Relaxed structures: LiMnPO4

The atoms and the lattice relaxed at zero pressure.

LiMnPO4 (Pnma), spin-polarized, relaxed in PBE+U (VASP):
{"group": "Pnma", "cell": {"a": 10.574, "b": 6.166, "c": 4.788}, "sites": [["Li", "4a", 0, 0, 0], ["Mn", "4c", 0.2192, 0.75, 0.4726], ["O", "4c", 0.0449, 0.75, 0.7133], ["O", "4c", 0.096, 0.25, 0.7295], ["O", "8d", 0.1606, 0.049, 0.2755], ["P", "4c", 0.0916, 0.25, 0.4085]]}
